Relaxed structures: Co3NiSi4

A uniaxial stress strained Co3NiSi4 along [1-100]. Positive strain is tensile. Indices refer to the conventional cell of the ordered crystal (R3). On the cubic axes of the simpler crystal in which Co and Ni aren't told apart, [1-100] is of the type <211>. The atoms and the rest of the lattice relaxed, so that the only stress is the imposed one.

Co3NiSi4 (R3), -1.5% uniaxial strain along [1-100], relaxed in PBEsol (VASP):
8
Lattice="1.7672 3.1219 2.5613 -3.5346 0.0009 2.5603 1.7677 -3.1209 2.5597" pbc="T T T"
Ni 0.004 -0.005 2.705
Si 0.54 -2.156 3.429
Si -2.103 0.601 3.431
Si 1.557 1.555 3.429
Co -1.614 -1.543 4.224
Co 2.122 -0.652 4.223
Co -0.504 2.202 4.228
Si -0.001 0.005 5.056

Co3NiSi4 (R3), -3% uniaxial strain along [1-100], relaxed in PBEsol (VASP):
8
Lattice="1.7391 3.1372 2.5737 -3.4811 0.003 2.5721 1.7412 -3.1347 2.5693" pbc="T T T"
Ni 0.008 -0.011 2.715
Si 0.533 -2.168 3.441
Si -2.074 0.606 3.449
Si 1.53 1.564 3.442
Co -1.587 -1.548 4.244
Co 2.091 -0.649 4.24
Co -0.499 2.217 4.253
Si -0.004 0.011 5.077

Co3NiSi4 (R3), -4.5% uniaxial strain along [1-100], relaxed in PBEsol (VASP):
8
Lattice="1.7099 3.1542 2.5882 -3.4281 0.0068 2.5854 1.715 -3.149 2.5784" pbc="T T T"
Ni 0.012 -0.018 2.725
Si 0.526 -2.18 3.453
Si -2.044 0.614 3.468
Si 1.5 1.573 3.456
Co -1.559 -1.552 4.266
Co 2.058 -0.646 4.259
Co -0.495 2.235 4.281
Si -0.01 0.021 5.1

Co3NiSi4 (R3), -4.5% uniaxial strain along [1-100], other dimensions held, relaxed in PBEsol (VASP):
8
Lattice="1.7135 3.1077 2.5496 -3.427 0 2.5496 1.7135 -3.1077 2.5496" pbc="T T T"
Ni 0.01 -0.016 2.686
Si 0.525 -2.154 3.413
Si -2.043 0.599 3.419
Si 1.507 1.547 3.412
Co -1.557 -1.538 4.211
Co 2.057 -0.639 4.206
Co -0.494 2.191 4.218
Si -0.006 0.01 5.029
